Computed properties of BaSn2N2 (R-3m)

This crystal was built from CaSn2N2 (R-3m) by replacing Ca by Ba.

How was it computed?
r2SCAN+D3(BJ): meta-GGA DFT (VASP), gave the structure
HSE06+D3(BJ): hybrid DFT (VASP), at the r2SCAN+D3(BJ) geometry

Computing times, on virtual CPUs of a shared Intel Xeon server
Method | k-points | One run
r2SCAN+D3(BJ) (VASP) | 8×8×8 | 2.4 min on 1 CPU
r2SCAN+rVV10 (VASP) | 8×8×8 | 8.2 min on 1 CPU
r2SCANh (VASP) | 4×4×4 | 11 min on 2 CPUs
HSE06+D3(BJ) (VASP) | 4×4×4 | 15 min on 2 CPUs
One run is the wall time to compute the 5-atom cell from scratch, at fixed geometry with those k-points, plus any analysis of its bands, orbitals and charges, which differs between methods.

A mobility here is the drift mobility that phonons alone allow, with no impurities, defects or alloy disorder; a Hall mobility can be 0.6 to 2 times that. It is from the Boltzmann equation at the r2SCAN+D3(BJ) geometry, with bands fitted to a separate HSE06 run and spin–orbit coupling added. The phonons and couplings are PBEsol's, as the program for them takes no meta-GGA. The phonons are adjusted to match the speeds of sound and zone-centre vibrations of r2SCAN+D3(BJ) (VASP), and PBEsol's permittivity is lowered by a rule tuned to measured ones. In tests with r2SCAN the mobility was 0.7 to 1.2 times the highest measured one for the purest crystals (Si, Ge, GaAs and InP). Across 33 crystals this ratio was typically 1.3, as it was with PBEsol, and between 0.8 and 5 in four cases out of five. A change of under about 10% can be numerical. For electrons, two kinds of valley lie so close in energy that HSE06's usual error could change the mobility greatly.

Where are the atoms?
The crystal is trigonal (R-3m). Its primitive cell in fractional coordinates:
a, b, c = 3.582, 3.582, 9.005 Å; α, β, γ = 101.47°, 101.47°, 60°
N 0.4041 0.4041 0.2124
N 0.5959 0.5959 0.7876
Ba 0 0 0
Sn 0.2189 0.2189 0.6568
Sn 0.7811 0.7811 0.3432

What does the calculation predict?
Property | Method and value
Band gap (eV) | r2SCAN+D3(BJ) gives 0.05, HSE06+D3(BJ) gives 0.36
Formation energy (eV/atom) | r2SCAN+D3(BJ) gives −0.219
Volume per atom (Å³) | r2SCAN+D3(BJ) gives 19.48
Electron mobility at 300 K (mean over directions), in cm²/(V s) | r2SCAN+D3(BJ) gives 136

VdW-DF2 in the program VASP disagrees on the volume per atom, giving 23.56 Å³. Local-orbital LDA in the program SIESTA disagrees on the formation energy, giving −0.498 eV/atom.

What is known of its stability?
At 0 K, r2SCAN+D3(BJ) finds no imaginary vibration at the zone centre.